Orthorhombic LuEu4Mo2B7 from first principles

The starting structure is that of Lu5Re2C7 (Cmmm), with the Lu on one of its sites replaced by Eu, Re replaced by Mo, and C replaced by B.

VASP relaxed the atoms and the lattice in PBE+U, with PBE PAW potentials (B, Mo_pv, Eu, Lu_3), a 520 eV cutoff, Gaussian smearing of 0.1 eV, U = 6 eV on Eu f and 4×4×7 k-points along the computed cell's own vectors. The spins are collinear and spin–orbit coupling is left out, so no moment has an orbital part. An atom's moment is the part within a sphere round it, so the atoms' moments needn't add up to the cell's. In a test, a search of spin orders like the one below ended with antiparallel spins for three in four known antiferromagnets, and with parallel ones for seven in eight ferromagnets.

Computing times, on virtual CPUs of a shared Intel Xeon server
Method | k-points | Work | Runs | Total CPU time
PBE+U (VASP) | 4×4×7 | 1 cell of 14 atoms, relaxed | 12 | 43 h
A total includes any relaxation, mostly from another method's geometry, and further runs for band edges, spin states, other properties or references, whose cells and meshes can differ.

The PBE+U formation energy is against the pure elements, each relaxed by the same method, and has no fitted corrections. In a test on known compounds, such values lay typically 0.05 eV per atom from measured enthalpies, and over 0.18 in one case of ten.

The crystal is orthorhombic, Cmmm (No. 65), with a = 8.321 Å, b = 15.562 Å, c = 3.888 Å. These and the sites are of the conventional cell, and the computed one has 14 atoms.

Element | Site | Position | Spin moment in PBE+U (μB)
B | 4g | 0.1908, 0, 0 | 0.03
B | 2a | 0, 0, 0 | −0.05
B | 4j | 0, 0.3573, 1/2 | 0.02
B | 4e | 1/4, 1/4, 0 | 0.02
Mo | 4i | 0, 0.3009, 0 | −0.13
Eu | 8q | 0.1826, 0.1270, 1/2 | 6.68
Lu | 2b | 0, 1/2, 0 | 0.01

Property | Method and value
Net spin moment of the 14-atom cell | PBE+U gives 28.36 μB
Formation energy | PBE+U gives 0.275 eV/atom
Volume | PBE+U gives 17.98 Å³ per atom

In PBE+U the state given has parallel spins, and no gap or one of under 0.1 eV. Its spins started with sizes of 7 μB on Eu. The crystal was first relaxed from a start with parallel spins, and two other patterns of signs were then tried at that geometry. The first state is the one given. The nearest other had antiparallel spins that cancel, and lay 2 meV per atom of Eu above it. So small a difference leaves the true order open. The relaxation kept the symmetry of the atoms and their starting spins. Any distortions of under 0.02 Å were then averaged out.

As the formation energy is positive, the crystal is unstable against its elements in this method.